Relaxed structures: InAl3PAs3

One point defect at a time was put into InAl3PAs3: As-on-P antisite; P-on-In antisite. The perfect cell has 32 atoms. Its lattice was held, and the atoms relaxed.

InAl3PAs3 (Pmm2), relaxed in r2SCAN-L (VASP):
{"group": "Pmm2", "cell": {"a": 4.045, "b": 4.045, "c": 11.475}, "sites": [["Al", "1a", 0, 0, 0.9933], ["Al", "1d", 0.5, 0.5, 0.2381], ["Al", "1d", 0.5, 0.5, 0.7661], ["As", "1b", 0, 0.5, 0.3586], ["As", "1c", 0.5, 0, 0.1156], ["As", "1c", 0.5, 0, 0.6461], ["In", "1a", 0, 0, 0.5024], ["P", "1b", 0, 0.5, 0.8798]]}

A neutral As-on-P antisite in InAl3PAs3 (Pmm2), 32-atom cell, relaxed in HSE06 (our DFT code):
{"group": "Fmm2", "cell": {"a": 8.103, "b": 16.207, "c": 22.934}, "sites": [["Al", "8b", 0.25, 0.25, 0.255], ["Al", "8b", 0.25, 0.25, 0.4924], ["Al", "8c", 0, 0.1248, 0.3782], ["Al", "8c", 0, 0.1282, 0.8767], ["Al", "8d", 0.2446, 0, 0.4939], ["Al", "8d", 0.2496, 0, 0.7555], ["As", "4a", 0, 0, 0.1952], ["As", "4a", 0, 0, 0.695], ["As", "4a", 0, 0, 0.9352], ["As", "8c", 0, 0.2496, 0.195], ["As", "16e", 0.2491, 0.1254, 0.3164], ["As", "16e", 0.2491, 0.1255, 0.5533], ["In", "8c", 0, 0.1247, 0.1238], ["In", "8c", 0, 0.1256, 0.6244], ["P", "4a", 0, 0, 0.4352], ["P", "8c", 0, 0.249, 0.4354]]}

A neutral As-on-P antisite in InAl3PAs3 (Pmm2), 32-atom cell, relaxed in PBEsol (our DFT code):
{"group": "Fmm2", "cell": {"a": 8.095, "b": 16.188, "c": 22.861}, "sites": [["Al", "8b", 0.25, 0.25, 0.0076], ["Al", "8b", 0.25, 0.25, 0.245], ["Al", "8c", 0, 0.1248, 0.6218], ["Al", "8c", 0, 0.1282, 0.1233], ["Al", "8d", 0.2445, 0, 0.5061], ["Al", "8d", 0.2496, 0, 0.2445], ["As", "4a", 0, 0, 0.0647], ["As", "4a", 0, 0, 0.3051], ["As", "4a", 0, 0, 0.8049], ["As", "8c", 0, 0.2495, 0.805], ["As", "16e", 0.249, 0.1254, 0.6836], ["As", "16e", 0.2491, 0.1255, 0.4467], ["In", "8c", 0, 0.1247, 0.8762], ["In", "8c", 0, 0.1257, 0.3756], ["P", "4a", 0, 0, 0.5648], ["P", "8c", 0, 0.249, 0.5646]]}

A neutral As-on-P antisite in InAl3PAs3 (Pmm2), 32-atom cell, relaxed in r2SCAN (our DFT code):
{"group": "Fmm2", "cell": {"a": 8.098, "b": 16.2, "c": 22.956}, "sites": [["Al", "8b", 0.25, 0.25, 0.0075], ["Al", "8b", 0.25, 0.25, 0.2449], ["Al", "8c", 0, 0.1248, 0.6219], ["Al", "8c", 0, 0.1281, 0.1234], ["Al", "8d", 0.2447, 0, 0.5061], ["Al", "8d", 0.2496, 0, 0.2445], ["As", "4a", 0, 0, 0.0648], ["As", "4a", 0, 0, 0.3048], ["As", "4a", 0, 0, 0.8047], ["As", "8c", 0, 0.2496, 0.8048], ["As", "16e", 0.2491, 0.1255, 0.4468], ["As", "16e", 0.2491, 0.1254, 0.6836], ["In", "8c", 0, 0.1247, 0.8761], ["In", "8c", 0, 0.1256, 0.3755], ["P", "4a", 0, 0, 0.5649], ["P", "8c", 0, 0.2491, 0.5647]]}

A neutral As-on-P antisite in InAl3PAs3 (Pmm2), 32-atom cell, relaxed in r2SCAN-L (VASP):
{"group": "Fmm2", "cell": {"a": 8.09, "b": 16.182, "c": 22.95}, "sites": [["Al", "8b", 0.25, 0.25, 0.0079], ["Al", "8b", 0.25, 0.25, 0.2446], ["Al", "8c", 0, 0.1248, 0.6217], ["Al", "8c", 0, 0.1286, 0.1233], ["Al", "8d", 0.2444, 0, 0.5067], ["Al", "8d", 0.2496, 0, 0.2441], ["As", "4a", 0, 0, 0.0652], ["As", "4a", 0, 0, 0.3043], ["As", "4a", 0, 0, 0.8041], ["As", "8c", 0, 0.2496, 0.8044], ["As", "16e", 0.249, 0.1255, 0.6834], ["As", "16e", 0.249, 0.1254, 0.4475], ["In", "8c", 0, 0.1246, 0.8762], ["In", "8c", 0, 0.1256, 0.3756], ["P", "4a", 0, 0, 0.5651], ["P", "8c", 0, 0.2489, 0.5647]]}

A neutral P-on-In antisite in InAl3PAs3 (Pmm2), 32-atom cell, relaxed in HSE06 (our DFT code):
{"group": "Fmm2", "cell": {"a": 8.103, "b": 16.207, "c": 22.934}, "sites": [["Al", "4a", 0, 0, 0.0038], ["Al", "4a", 0, 0, 0.5036], ["Al", "8c", 0, 0.2499, 0.5029], ["Al", "16e", 0.2491, 0.124, 0.8803], ["Al", "16e", 0.2493, 0.1247, 0.1176], ["As", "8b", 0.25, 0.25, 0.1778], ["As", "8b", 0.25, 0.25, 0.4411], ["As", "8c", 0, 0.1182, 0.3192], ["As", "8c", 0, 0.1269, 0.8193], ["As", "8d", 0.2429, 0, 0.1791], ["As", "8d", 0.2494, 0, 0.9424], ["In", "4a", 0, 0, 0.7487], ["In", "8c", 0, 0.2458, 0.2488], ["P", "4a", 0, 0, 0.2493], ["P", "8c", 0, 0.1249, 0.5606], ["P", "8c", 0, 0.1253, 0.0603]]}

A neutral P-on-In antisite in InAl3PAs3 (Pmm2), 32-atom cell, relaxed in PBEsol (our DFT code):
{"group": "Fmm2", "cell": {"a": 8.095, "b": 16.188, "c": 22.861}, "sites": [["Al", "4a", 0, 0, 0.4963], ["Al", "4a", 0, 0, 0.9961], ["Al", "8c", 0, 0.25, 0.497], ["Al", "16e", 0.2491, 0.1241, 0.1198], ["Al", "16e", 0.2494, 0.1246, 0.8824], ["As", "8b", 0.25, 0.25, 0.0589], ["As", "8b", 0.25, 0.25, 0.3223], ["As", "8c", 0, 0.1178, 0.681], ["As", "8c", 0, 0.1271, 0.1809], ["As", "8d", 0.2421, 0, 0.8206], ["As", "8d", 0.2494, 0, 0.0576], ["In", "4a", 0, 0, 0.2512], ["In", "8c", 0, 0.2455, 0.7512], ["P", "4a", 0, 0, 0.7509], ["P", "8c", 0, 0.1249, 0.4393], ["P", "8c", 0, 0.1253, 0.9396]]}

A neutral P-on-In antisite in InAl3PAs3 (Pmm2), 32-atom cell, relaxed in r2SCAN (our DFT code):
{"group": "Fmm2", "cell": {"a": 8.098, "b": 16.2, "c": 22.956}, "sites": [["Al", "4a", 0, 0, 0.4965], ["Al", "4a", 0, 0, 0.9963], ["Al", "8c", 0, 0.2499, 0.4972], ["Al", "16e", 0.2491, 0.1241, 0.1196], ["Al", "16e", 0.2494, 0.1248, 0.8823], ["As", "8b", 0.25, 0.25, 0.0589], ["As", "8b", 0.25, 0.25, 0.3223], ["As", "8c", 0, 0.1187, 0.6804], ["As", "8c", 0, 0.1268, 0.1805], ["As", "8d", 0.2436, 0, 0.8212], ["As", "8d", 0.2494, 0, 0.0577], ["In", "4a", 0, 0, 0.2512], ["In", "8c", 0, 0.246, 0.7511], ["P", "4a", 0, 0, 0.7506], ["P", "8c", 0, 0.1249, 0.4395], ["P", "8c", 0, 0.1253, 0.9397]]}

A neutral P-on-In antisite in InAl3PAs3 (Pmm2), 32-atom cell, relaxed in r2SCAN-L (VASP):
{"group": "Fmm2", "cell": {"a": 8.09, "b": 16.182, "c": 22.95}, "sites": [["Al", "4a", 0, 0, 0.4963], ["Al", "4a", 0, 0, 0.9961], ["Al", "8c", 0, 0.25, 0.497], ["Al", "16e", 0.249, 0.1242, 0.1193], ["Al", "16e", 0.2494, 0.1248, 0.8828], ["As", "8b", 0.25, 0.25, 0.0586], ["As", "8b", 0.25, 0.25, 0.323], ["As", "8c", 0, 0.1186, 0.6799], ["As", "8c", 0, 0.1269, 0.1801], ["As", "8d", 0.2434, 0, 0.8219], ["As", "8d", 0.2493, 0, 0.0574], ["In", "4a", 0, 0, 0.2513], ["In", "8c", 0, 0.2458, 0.7512], ["P", "4a", 0, 0, 0.7507], ["P", "8c", 0, 0.125, 0.4397], ["P", "8c", 0, 0.1254, 0.9399]]}
